Relaxed structures: MoW2O9

A uniaxial stress strained MoW2O9 along [001]. Positive strain is tensile. Indices refer to the conventional cell of the ordered crystal (Cmmm). On the hexagonal axes of the simpler crystal in which Mo and W aren't told apart, [001] is of the type <0001>. The atoms and the rest of the lattice relaxed, so that the only stress is the imposed one.

MoW2O9 (Cmmm), -1.5% uniaxial strain along [001], relaxed in r2SCAN (our DFT code):
{"group": "Cmmm", "cell": {"a": 7.391, "b": 12.79, "c": 3.738}, "sites": [["Mo", "2b", 0, 0.5, 0], ["O", "2c", 0, 0.5, 0.5], ["O", "4f", 0.25, 0.25, 0.5], ["O", "4i", 0, 0.2142, 0], ["O", "8p", 0.1779, 0.3928, 0], ["W", "4e", 0.25, 0.25, 0]]}

MoW2O9 (Cmmm), -1.5% uniaxial strain along [001], relaxed in PBE (VASP):
{"group": "Cmmm", "cell": {"a": 7.467, "b": 12.906, "c": 3.772}, "sites": [["Mo", "2b", 0, 0.5, 0], ["O", "2c", 0, 0.5, 0.5], ["O", "4f", 0.25, 0.25, 0.5], ["O", "4i", 0, 0.2142, 0], ["O", "8p", 0.1771, 0.3928, 0], ["W", "4e", 0.25, 0.25, 0]]}

MoW2O9 (Cmmm), -1.5% uniaxial strain along [001], relaxed in PBEsol (our DFT code):
{"group": "Cmmm", "cell": {"a": 7.398, "b": 12.794, "c": 3.739}, "sites": [["Mo", "2b", 0, 0.5, 0], ["O", "2c", 0, 0.5, 0.5], ["O", "4f", 0.25, 0.25, 0.5], ["O", "4i", 0, 0.2144, 0], ["O", "8p", 0.1772, 0.3927, 0], ["W", "4e", 0.25, 0.25, 0]]}

MoW2O9 (Cmmm), -1.5% uniaxial strain along [001], relaxed in r2SCAN+rVV10 (our DFT code):
{"group": "Cmmm", "cell": {"a": 7.379, "b": 12.768, "c": 3.733}, "sites": [["Mo", "2b", 0, 0.5, 0], ["O", "2c", 0, 0.5, 0.5], ["O", "4f", 0.25, 0.25, 0.5], ["O", "4i", 0, 0.2139, 0], ["O", "8p", 0.1783, 0.3929, 0], ["W", "4e", 0.25, 0.25, 0]]}

MoW2O9 (Cmmm), +1.5% uniaxial strain along [001], relaxed in r2SCAN (our DFT code):
{"group": "Cmmm", "cell": {"a": 7.375, "b": 12.76, "c": 3.852}, "sites": [["Mo", "2b", 0, 0.5, 0], ["O", "2c", 0, 0.5, 0.5], ["O", "4f", 0.25, 0.25, 0.5], ["O", "4i", 0, 0.2141, 0], ["O", "8p", 0.178, 0.3928, 0], ["W", "4e", 0.25, 0.25, 0]]}

MoW2O9 (Cmmm), +1.5% uniaxial strain along [001], relaxed in PBE (VASP):
{"group": "Cmmm", "cell": {"a": 7.452, "b": 12.877, "c": 3.887}, "sites": [["Mo", "2b", 0, 0.5, 0], ["O", "2c", 0, 0.5, 0.5], ["O", "4f", 0.25, 0.25, 0.5], ["O", "4i", 0, 0.2142, 0], ["O", "8p", 0.1772, 0.3928, 0], ["W", "4e", 0.25, 0.25, 0]]}

MoW2O9 (Cmmm), +1.5% uniaxial strain along [001], relaxed in r2SCAN+rVV10 (our DFT code):
{"group": "Cmmm", "cell": {"a": 7.363, "b": 12.739, "c": 3.847}, "sites": [["Mo", "2b", 0, 0.5, 0], ["O", "2c", 0, 0.5, 0.5], ["O", "4f", 0.25, 0.25, 0.5], ["O", "4i", 0, 0.2138, 0], ["O", "8p", 0.1784, 0.393, 0], ["W", "4e", 0.25, 0.25, 0]]}

MoW2O9 (Cmmm), +3% uniaxial strain along [001], relaxed in r2SCAN (our DFT code):
{"group": "Cmmm", "cell": {"a": 7.368, "b": 12.747, "c": 3.909}, "sites": [["Mo", "2b", 0, 0.5, 0], ["O", "2c", 0, 0.5, 0.5], ["O", "4f", 0.25, 0.25, 0.5], ["O", "4i", 0, 0.2141, 0], ["O", "8p", 0.1781, 0.3928, 0], ["W", "4e", 0.25, 0.25, 0]]}

MoW2O9 (Cmmm), +3% uniaxial strain along [001], relaxed in PBE (VASP):
{"group": "Cmmm", "cell": {"a": 7.445, "b": 12.864, "c": 3.944}, "sites": [["Mo", "2b", 0, 0.5, 0], ["O", "2c", 0, 0.5, 0.5], ["O", "4f", 0.25, 0.25, 0.5], ["O", "4i", 0, 0.2141, 0], ["O", "8p", 0.1772, 0.3928, 0], ["W", "4e", 0.25, 0.25, 0]]}

MoW2O9 (Cmmm), +3% uniaxial strain along [001], relaxed in PBEsol (our DFT code):
{"group": "Cmmm", "cell": {"a": 7.376, "b": 12.753, "c": 3.91}, "sites": [["Mo", "2b", 0, 0.5, 0], ["O", "2c", 0, 0.5, 0.5], ["O", "4f", 0.25, 0.25, 0.5], ["O", "4i", 0, 0.2143, 0], ["O", "8p", 0.1773, 0.3927, 0], ["W", "4e", 0.25, 0.25, 0]]}

MoW2O9 (Cmmm), +3% uniaxial strain along [001], relaxed in r2SCAN+rVV10 (our DFT code):
{"group": "Cmmm", "cell": {"a": 7.356, "b": 12.726, "c": 3.903}, "sites": [["Mo", "2b", 0, 0.5, 0], ["O", "2c", 0, 0.5, 0.5], ["O", "4f", 0.25, 0.25, 0.5], ["O", "4i", 0, 0.2138, 0], ["O", "8p", 0.1784, 0.393, 0], ["W", "4e", 0.25, 0.25, 0]]}

MoW2O9 (Cmmm), +3% uniaxial strain along [001], other dimensions held, relaxed in r2SCAN (our DFT code):
{"group": "Cmmm", "cell": {"a": 7.383, "b": 12.775, "c": 3.909}, "sites": [["Mo", "2b", 0, 0.5, 0], ["O", "2c", 0, 0.5, 0.5], ["O", "4f", 0.25, 0.25, 0.5], ["O", "4i", 0, 0.2144, 0], ["O", "8p", 0.1776, 0.3927, 0], ["W", "4e", 0.25, 0.25, 0]]}

MoW2O9 (Cmmm), +3% uniaxial strain along [001], other dimensions held, relaxed in PBE (VASP):
{"group": "Cmmm", "cell": {"a": 7.46, "b": 12.891, "c": 3.944}, "sites": [["Mo", "2b", 0, 0.5, 0], ["O", "2c", 0, 0.5, 0.5], ["O", "4f", 0.25, 0.25, 0.5], ["O", "4i", 0, 0.2145, 0], ["O", "8p", 0.1768, 0.3927, 0], ["W", "4e", 0.25, 0.25, 0]]}

MoW2O9 (Cmmm), +3% uniaxial strain along [001], other dimensions held, relaxed in PBEsol (our DFT code):
{"group": "Cmmm", "cell": {"a": 7.391, "b": 12.78, "c": 3.91}, "sites": [["Mo", "2b", 0, 0.5, 0], ["O", "2c", 0, 0.5, 0.5], ["O", "4f", 0.25, 0.25, 0.5], ["O", "4i", 0, 0.2146, 0], ["O", "8p", 0.1769, 0.3925, 0], ["W", "4e", 0.25, 0.25, 0]]}

MoW2O9 (Cmmm), +3% uniaxial strain along [001], other dimensions held, relaxed in r2SCAN+rVV10 (our DFT code):
{"group": "Cmmm", "cell": {"a": 7.371, "b": 12.753, "c": 3.903}, "sites": [["Mo", "2b", 0, 0.5, 0], ["O", "2c", 0, 0.5, 0.5], ["O", "4f", 0.25, 0.25, 0.5], ["O", "4i", 0, 0.2141, 0], ["O", "8p", 0.178, 0.3928, 0], ["W", "4e", 0.25, 0.25, 0]]}
